Relaxed structures: ZrSe3

Biaxial strain was applied to ZrSe3 in the (001) plane. Positive strain is tensile. The atoms and the rest of the lattice relaxed, so that the only stress is the imposed one.

ZrSe3 (P21/m), -3% biaxial strain in the (001) plane, relaxed in r2SCAN+D3(BJ) (our DFT code):
{"group": "P2_1/m", "cell": {"a": 5.265, "b": 3.646, "c": 9.618, "beta": 97.32}, "sites": [["Se", "2e", 0.0546, 0.75, 0.8281], ["Se", "2e", 0.2628, 0.25, 0.5534], ["Se", "2e", 0.3896, 0.25, 0.1641], ["Zr", "2e", 0.2135, 0.75, 0.3417]]}

ZrSe3 (P21/m), -3% biaxial strain in the (001) plane, relaxed in rVV10 (our DFT code):
{"group": "P2_1/m", "cell": {"a": 5.335, "b": 3.691, "c": 9.705, "beta": 96.81}, "sites": [["Se", "2e", 0.0553, 0.75, 0.8283], ["Se", "2e", 0.2622, 0.25, 0.5535], ["Se", "2e", 0.3962, 0.25, 0.1605], ["Zr", "2e", 0.2152, 0.75, 0.3388]]}

ZrSe3 (P21/m), -3% biaxial strain in the (001) plane, relaxed in SCAN+rVV10 (VASP):
{"group": "P2_1/m", "cell": {"a": 5.258, "b": 3.65, "c": 9.656, "beta": 97.19}, "sites": [["Se", "2e", 0.0554, 0.75, 0.8275], ["Se", "2e", 0.2623, 0.25, 0.5528], ["Se", "2e", 0.3947, 0.25, 0.1654], ["Zr", "2e", 0.2139, 0.75, 0.3411]]}

ZrSe3 (P21/m), -3% biaxial strain in the (001) plane, relaxed in HSE06+D3(BJ) (our DFT code):
{"group": "P2_1/m", "cell": {"a": 5.15, "b": 3.592, "c": 9.31, "beta": 96.78}, "sites": [["Se", "2e", 0.0572, 0.75, 0.8351], ["Se", "2e", 0.262, 0.25, 0.5553], ["Se", "2e", 0.4005, 0.25, 0.156], ["Zr", "2e", 0.2151, 0.75, 0.3357]]}

ZrSe3 (P21/m), -1.5% biaxial strain in the (001) plane, relaxed in r2SCAN+D3(BJ) (our DFT code):
{"group": "P2_1/m", "cell": {"a": 5.347, "b": 3.703, "c": 9.55, "beta": 97.38}, "sites": [["Se", "2e", 0.0488, 0.75, 0.8275], ["Se", "2e", 0.2627, 0.25, 0.5539], ["Se", "2e", 0.3885, 0.25, 0.1658], ["Zr", "2e", 0.2143, 0.75, 0.3425]]}

ZrSe3 (P21/m), -1.5% biaxial strain in the (001) plane, relaxed in rVV10 (our DFT code):
{"group": "P2_1/m", "cell": {"a": 5.417, "b": 3.748, "c": 9.635, "beta": 97.02}, "sites": [["Se", "2e", 0.0498, 0.75, 0.8277], ["Se", "2e", 0.2624, 0.25, 0.5539], ["Se", "2e", 0.3928, 0.25, 0.1626], ["Zr", "2e", 0.2156, 0.75, 0.3406]]}

ZrSe3 (P21/m), -1.5% biaxial strain in the (001) plane, relaxed in SCAN+rVV10 (VASP):
{"group": "P2_1/m", "cell": {"a": 5.34, "b": 3.706, "c": 9.591, "beta": 97.39}, "sites": [["Se", "2e", 0.0508, 0.75, 0.8267], ["Se", "2e", 0.2626, 0.25, 0.5533], ["Se", "2e", 0.3909, 0.25, 0.1671], ["Zr", "2e", 0.214, 0.75, 0.3422]]}

ZrSe3 (P21/m), -1.5% biaxial strain in the (001) plane, relaxed in HSE06+D3(BJ) (our DFT code):
{"group": "P2_1/m", "cell": {"a": 5.229, "b": 3.648, "c": 9.274, "beta": 97.41}, "sites": [["Se", "2e", 0.0572, 0.75, 0.8322], ["Se", "2e", 0.2631, 0.25, 0.5556], ["Se", "2e", 0.3885, 0.25, 0.157], ["Zr", "2e", 0.2135, 0.75, 0.3384]]}

ZrSe3 (P21/m), +1.5% biaxial strain in the (001) plane, relaxed in r2SCAN+D3(BJ) (our DFT code):
{"group": "P2_1/m", "cell": {"a": 5.509, "b": 3.815, "c": 9.404, "beta": 97.53}, "sites": [["Se", "2e", 0.0392, 0.75, 0.8258], ["Se", "2e", 0.2629, 0.25, 0.5547], ["Se", "2e", 0.3846, 0.25, 0.1678], ["Zr", "2e", 0.2156, 0.75, 0.3439]]}

ZrSe3 (P21/m), +1.5% biaxial strain in the (001) plane, relaxed in rVV10 (our DFT code):
{"group": "P2_1/m", "cell": {"a": 5.582, "b": 3.862, "c": 9.47, "beta": 97.2}, "sites": [["Se", "2e", 0.0399, 0.75, 0.8266], ["Se", "2e", 0.2627, 0.25, 0.5551], ["Se", "2e", 0.3888, 0.25, 0.1646], ["Zr", "2e", 0.2169, 0.75, 0.342]]}

ZrSe3 (P21/m), +1.5% biaxial strain in the (001) plane, relaxed in SCAN+rVV10 (VASP):
{"group": "P2_1/m", "cell": {"a": 5.502, "b": 3.819, "c": 9.434, "beta": 97.44}, "sites": [["Se", "2e", 0.0399, 0.75, 0.8252], ["Se", "2e", 0.2625, 0.25, 0.5543], ["Se", "2e", 0.3872, 0.25, 0.1687], ["Zr", "2e", 0.2158, 0.75, 0.3437]]}

ZrSe3 (P21/m), +1.5% biaxial strain in the (001) plane, relaxed in HSE06+D3(BJ) (our DFT code):
{"group": "P2_1/m", "cell": {"a": 5.389, "b": 3.759, "c": 9.143, "beta": 97.55}, "sites": [["Se", "2e", 0.0464, 0.75, 0.8303], ["Se", "2e", 0.2635, 0.25, 0.5566], ["Se", "2e", 0.3851, 0.25, 0.1599], ["Zr", "2e", 0.2151, 0.75, 0.3404]]}

ZrSe3 (P21/m), +3% biaxial strain in the (001) plane, relaxed in rVV10 (our DFT code):
{"group": "P2_1/m", "cell": {"a": 5.665, "b": 3.919, "c": 9.38, "beta": 97.24}, "sites": [["Se", "2e", 0.0349, 0.75, 0.8259], ["Se", "2e", 0.2628, 0.25, 0.5558], ["Se", "2e", 0.3871, 0.25, 0.1649], ["Zr", "2e", 0.2179, 0.75, 0.3425]]}

ZrSe3 (P21/m), +3% biaxial strain in the (001) plane, relaxed in SCAN+rVV10 (VASP):
{"group": "P2_1/m", "cell": {"a": 5.584, "b": 3.876, "c": 9.362, "beta": 97.53}, "sites": [["Se", "2e", 0.0353, 0.75, 0.8244], ["Se", "2e", 0.2627, 0.25, 0.5547], ["Se", "2e", 0.385, 0.25, 0.1697], ["Zr", "2e", 0.2164, 0.75, 0.3443]]}

ZrSe3 (P21/m), +3% biaxial strain in the (001) plane, relaxed in HSE06+D3(BJ) (our DFT code):
{"group": "P2_1/m", "cell": {"a": 5.468, "b": 3.814, "c": 9.068, "beta": 97.56}, "sites": [["Se", "2e", 0.0411, 0.75, 0.8296], ["Se", "2e", 0.2632, 0.25, 0.5572], ["Se", "2e", 0.3837, 0.25, 0.1609], ["Zr", "2e", 0.2157, 0.75, 0.3411]]}

ZrSe3 (P21/m), +3% biaxial strain in the (001) plane, other dimensions held, relaxed in rVV10 (our DFT code):
{"group": "P2_1/m", "cell": {"a": 5.665, "b": 3.919, "c": 9.56, "beta": 97.37}, "sites": [["Se", "2e", 0.0352, 0.75, 0.8233], ["Se", "2e", 0.2624, 0.25, 0.5543], ["Se", "2e", 0.3875, 0.25, 0.1708], ["Zr", "2e", 0.2169, 0.75, 0.3445]]}

ZrSe3 (P21/m), +3% biaxial strain in the (001) plane, other dimensions held, relaxed in SCAN+rVV10 (VASP):
{"group": "P2_1/m", "cell": {"a": 5.584, "b": 3.876, "c": 9.521, "beta": 97.79}, "sites": [["Se", "2e", 0.0358, 0.75, 0.8222], ["Se", "2e", 0.2625, 0.25, 0.5535], ["Se", "2e", 0.3853, 0.25, 0.1755], ["Zr", "2e", 0.2152, 0.75, 0.3461]]}

ZrSe3 (P21/m), +3% biaxial strain in the (001) plane, other dimensions held, relaxed in HSE06+D3(BJ) (our DFT code):
{"group": "P2_1/m", "cell": {"a": 5.468, "b": 3.814, "c": 9.22, "beta": 97.8}, "sites": [["Se", "2e", 0.0423, 0.75, 0.8274], ["Se", "2e", 0.2634, 0.25, 0.5558], ["Se", "2e", 0.3831, 0.25, 0.1653], ["Zr", "2e", 0.2148, 0.75, 0.3426]]}
